Crystal record: LaNiIn2Si (Imm2)

LaNiIn2Si was modelled from LaPdGa2Si (Imm2) by replacing Ga by In, then replacing Pd by Ni.

The geometry is from r2SCAN (500 eV cutoff) under symmetry constraints. Values from the hybrid HSE06, PBEsol and the machine-learned potential MACE-MPA-0 follow a separate relaxation.

Computing times, on virtual CPUs of a shared Intel Xeon server
Method | k-points | One run
r2SCAN | 9×9×9 | 2 min on 1 CPU
PBEsol | 9×9×9 | 96 s on 1 CPU
r2SCAN (second run) | 9×9×9 | 5.1 min on 1 CPU
HISS | 7×7×7 | 72 s on 4 CPUs
HSE06 | 7×7×7 | 66 s on 4 CPUs
MACE-MPA-0 | n/a | under 1 s on 1 CPU
PBEsol+DMFT (w2dynamics) | 8×8×8 | not given
One run is the wall time to compute the 5-atom cell from scratch, at fixed geometry with those k-points, plus any analysis of its bands, orbitals and charges, which differs between methods. DMFT's k-points and times are for primitive cells, which can have fewer atoms, and one run covers its bands and all the iterations of its loop.

A machine-learned potential finds that this structure, once disturbed, distorts and gains at least 8 meV per atom. The properties listed below are for a state with no moment on Ni. HSE06 tends to make a metal's bands too wide and its moments too large, so a GGA is often nearer to measurement. The density of states is a broadened average over interpolated bands, and can be 20% or more from the value at the Fermi level itself.

The crystal is orthorhombic, Imm2 (No. 44), with a = 4.227 Å, b = 4.375 Å, c = 11.545 Å. Its sites are Si 2a (0, 0, 0.6165); In 2a (0, 0, 0.3870), 2b (0, 1/2, 0.2492); Ni 2b (1/2, 0, 0.2169); La 2a (0, 0, 0.0188).

Property | r2SCAN | HSE06 | PBEsol | MACE-MPA-0
Formation energy (eV/atom) | −0.416 | −0.439 | −0.393 | −0.349
Volume per atom (Å³) | 21.35 | 21.25 | 20.69 | 21.72
Density of states at E_F (states/eV per atom) | 0.27 | 0.20 | 0.28 | n/a
Highest phonon at Γ (cm⁻¹) | 313 | 323 | 323 | 290

It has no band gap in r2SCAN, and the states at the Fermi level are mainly La d, In p and Ni d. It has none in HISS or HSE06 either. Dynamical mean-field theory (PBEsol+DMFT in w2dynamics; U = 8.5 eV and J = 0.93 eV on Ni d; no 4f states) describes the paramagnet at 600 K. Such results depend on U and J. The paramagnet is a Fermi liquid. It has a mass enhancement of 1.1 and no large unscreened d moment.

At 0 K, r2SCAN finds a vibration that is very soft or unstable, though HSE06 finds no imaginary vibration at the zone centre.